Relaxed structures: SiSn

In SiSn, every Si atom was replaced by Ti or Ta. Each began in the structure of SiSn, and the atoms and the lattice relaxed within its symmetry.

SiSn (P63mc), relaxed in rSCAN (VASP):
{"group": "P6_3mc", "cell": {"a": 4.245, "c": 7.006}, "sites": [["Si", "2b", "1/3", "2/3", 0.3745], ["Sn", "2b", "1/3", "2/3", 0.0005]]}

SiSn (P63mc), relaxed in vdW-DF-cx (SIESTA):
{"group": "P6_3mc", "cell": {"a": 4.262, "c": 7.039}, "sites": [["Si", "2b", "1/3", "2/3", 0.3744], ["Sn", "2b", "1/3", "2/3", 0.0006]]}

TiSn (P63/mmc), relaxed in r2SCAN (VASP):
{"group": "P6_3/mmc", "cell": {"a": 4.783, "c": 5.441}, "sites": [["Sn", "2d", "1/3", "2/3", 0.75], ["Ti", "2c", "1/3", "2/3", 0.25]]}

TiSn (P63/mmc), relaxed in rSCAN (VASP):
{"group": "P6_3/mmc", "cell": {"a": 4.787, "c": 5.43}, "sites": [["Sn", "2d", "1/3", "2/3", 0.75], ["Ti", "2c", "1/3", "2/3", 0.25]]}

TiSn (P63/mmc), relaxed in vdW-DF-cx (SIESTA):
{"group": "P6_3/mmc", "cell": {"a": 4.758, "c": 5.448}, "sites": [["Sn", "2d", "1/3", "2/3", 0.75], ["Ti", "2c", "1/3", "2/3", 0.25]]}

TaSn (P63/mmc), unstable to distortion according to a learned potential, relaxed in r2SCAN (VASP):
{"group": "P6_3/mmc", "cell": {"a": 4.796, "c": 5.478}, "sites": [["Sn", "2d", "1/3", "2/3", 0.75], ["Ta", "2c", "1/3", "2/3", 0.25]]}

TaSn (P63/mmc), unstable to distortion according to a learned potential, relaxed in rSCAN (VASP):
{"group": "P6_3/mmc", "cell": {"a": 4.801, "c": 5.475}, "sites": [["Sn", "2d", "1/3", "2/3", 0.75], ["Ta", "2c", "1/3", "2/3", 0.25]]}

TaSn (P63/mmc), unstable to distortion according to a learned potential, relaxed in vdW-DF-cx (SIESTA):
{"group": "P6_3/mmc", "cell": {"a": 4.774, "c": 5.481}, "sites": [["Sn", "2d", "1/3", "2/3", 0.75], ["Ta", "2c", "1/3", "2/3", 0.25]]}
